Rb2TeCl3Br3 (R3m)

This crystal was modelled from K2TeCl3Br3 (R3m; itself made from K2TeBr6 by substitution) by replacing K by Rb.

Structure relaxed by PBEsol in the program GPAW. Also run on that structure: the hybrid HSE03 (VASP). Relaxed separately: the machine-learned potential PET-OMAD-S+D3(BJ).

Computing times, on virtual CPUs of a shared server
Method | k-points | One run
PBEsol (GPAW) | 4×4×4 | 92 s on 2 CPUs
r2SCAN+rVV10 (VASP) | 4×4×4 | not given
HSE03 (VASP) | 2×2×2 | not given
PET-OMAD-S+D3(BJ) | n/a | under 1 s on 1 CPU
One run is the wall time to compute the 9-atom cell from scratch, at fixed geometry with those k-points, plus any analysis of its bands, orbitals and charges, which differs between methods.

A machine-learned potential finds that this structure, once disturbed, distorts and gains at least 5 meV per atom. Spin-orbit coupling is left out of the properties listed below, though the crystal holds Te. The formation energy's elemental references include the Br2 molecule. In PBEsol, the valence edge lies off the points of symmetry and was only roughly located, which at times puts the hole mass 10% or more off.

The crystal is trigonal (R3m). Its primitive cell in JSON:
{"lattice_angstrom": [[3.7142, 2.1444, 6.0086], [-3.7142, 2.1444, 6.0086], [0.0, -4.2888, 6.0086]], "species": ["Cl", "Cl", "Cl", "Rb", "Rb", "Br", "Br", "Br", "Te"], "fractional": [[0.7554, 0.2397, 0.7554], [0.7554, 0.7554, 0.2397], [0.2397, 0.7554, 0.7554], [0.7486, 0.7486, 0.7486], [0.2491, 0.2491, 0.2491], [0.2549, 0.744, 0.2549], [0.2549, 0.2549, 0.744], [0.744, 0.2549, 0.2549], [0.998, 0.998, 0.998]]}

Band gap (eV): PBEsol gives 2.12, HSE03 gives 2.74
Formation energy (eV/atom): PBEsol gives −1.284, PET-OMAD-S+D3(BJ) gives −1.372
Volume per atom (Å³): PBEsol gives 31.91, PET-OMAD-S+D3(BJ) gives 29.70
Harmonic-mean hole mass (m_e): PBEsol gives 1.60

In PBEsol the gap is indirect; the valence edge is mainly Br p and Cl p. Local-orbital PBE in the program SIESTA disagrees on the volume per atom, giving 34.79 Å³.

At 0 K, PBEsol finds a vibration that is very soft or unstable.